Relaxed structures: In2Ga2AlP5

One point defect at a time was put into In2Ga2AlP5: P vacancy (site 4 of 5); P vacancy (site 5 of 5); In-on-Ga antisite (site 1 of 2). The perfect cell has 30 atoms. Its lattice was held, and the atoms relaxed.

In2Ga2AlP5 (Cm), relaxed in PBEsol (VASP):
{"group": "Cm", "cell": {"a": 6.877, "b": 3.971, "c": 16.442, "beta": 98.01}, "sites": [["Al", "2a", 0.3985, 0, 0.1951], ["Ga", "2a", 0.0016, 0, 0.0048], ["Ga", "2a", 0.2001, 0, 0.6], ["In", "2a", 0.101, 0.5, 0.8032], ["In", "2a", 0.2996, 0.5, 0.399], ["P", "2a", 0.0502, 0, 0.1501], ["P", "2a", 0.153, 0.5, 0.9592], ["P", "2a", 0.248, 0, 0.7441], ["P", "2a", 0.3517, 0.5, 0.5549], ["P", "2a", 0.4464, 0, 0.3395]]}

A neutral P vacancy (site 4 of 5) in In2Ga2AlP5 (Cm), 30-atom cell, spin-polarized, relaxed in PBEsol (VASP):
29
Lattice="-5.9558 3.4386 0 5.9558 3.4386 0 -1.9853 -1.1462 -16.2811" pbc="T T T"
Ga -3.949 2.335 -16.266
Ga 0.048 2.289 -16.266
Ga -1.924 -1.111 -16.244
P -3.963 2.292 -13.868
P 0.004 2.299 -13.868
P 3.99 2.304 -13.85
Al 1.983 1.145 -13.119
Al -1.976 1.151 -13.109
Al 0.009 4.591 -13.109
P -2.004 1.126 -10.729
P 1.927 1.112 -10.734
P -0.027 4.578 -10.729
In -2.024 3.43 -9.776
In 1.959 3.41 -9.776
In -0.054 -0.031 -9.681
P -2.081 3.372 -7.218
P 1.88 3.388 -7.218
P -0.122 -0.071 -7.084
Ga -4.042 2.22 -6.416
Ga 3.792 2.189 -6.419
Ga -0.098 2.267 -6.416
P -3.819 2.234 -4.084
P 0.025 2.453 -4.084
In 2.338 1.35 -3.515
In -1.766 0.808 -3.236
In -0.183 4.944 -3.236
P 2.056 1.187 -0.839
P -1.936 1.157 -0.686
P 0.034 4.622 -0.686

A neutral P vacancy (site 5 of 5) in In2Ga2AlP5 (Cm), 30-atom cell, spin-polarized, relaxed in PBEsol (VASP):
29
Lattice="-5.9558 3.4386 0 5.9558 3.4386 0 -1.9853 -1.1462 -16.2811" pbc="T T T"
Ga -7.764 2.236 -16.255
Ga -3.931 2.474 -16.255
P 0.073 2.335 -14.021
P -3.933 2.287 -13.905
P 3.985 2.328 -13.905
Al -1.909 1.19 -13.168
Al 1.999 1.169 -13.163
Al 0.027 4.585 -13.163
P -1.969 1.155 -10.783
P -3.965 4.581 -10.791
P 0 4.592 -10.791
In -5.946 3.439 -9.764
In -1.98 3.447 -9.764
In 1.982 3.437 -9.786
P -5.956 3.407 -7.201
P 1.924 3.403 -7.214
P -2.013 3.454 -7.201
Ga -3.951 2.24 -6.434
Ga -0.088 2.242 -6.401
Ga 3.935 2.336 -6.434
P -3.88 2.161 -4.067
P 3.902 2.436 -4.067
P -0.232 2.159 -4.015
In -4.03 4.537 -3.348
In -0.071 4.557 -3.348
In -2.106 1.077 -2.477
P -3.938 4.595 -0.79
P 0.025 4.608 -0.79
Ga 2.087 3.497 -0.182

A neutral In-on-Ga antisite (site 1 of 2) in In2Ga2AlP5 (Cm), 30-atom cell, relaxed in PBEsol (VASP):
30
Lattice="-5.9558 3.4386 0 5.9558 3.4386 0 -1.9853 -1.1462 -16.2811" pbc="T T T"
Ga -3.971 2.293 -16.203
Ga 0 2.292 -16.203
In 3.971 2.293 -16.214
P -3.972 2.293 -13.835
P -0.001 2.291 -13.835
P 3.971 2.293 -13.696
Al 1.972 1.138 -13.073
Al -1.987 1.163 -13.073
Al 0.013 4.575 -13.073
P 1.978 1.142 -10.73
P -1.988 1.16 -10.73
P 0.011 4.575 -10.73
In -0.008 -0.005 -9.785
In -1.985 3.447 -9.769
In 1.993 3.434 -9.769
P -0.002 -0.001 -7.258
P -1.985 3.442 -7.239
P 1.988 3.437 -7.239
Ga -3.976 2.296 -6.526
Ga 0 2.286 -6.526
Ga 3.977 2.296 -6.517
P -3.987 2.301 -4.188
P 0 2.274 -4.188
P 3.986 2.302 -4.181
In -2.006 1.159 -3.236
In 2.004 1.157 -3.237
In 0.001 4.561 -3.236
P -2.094 1.21 -0.712
P 2.095 1.21 -0.713
P 0.001 4.458 -0.712
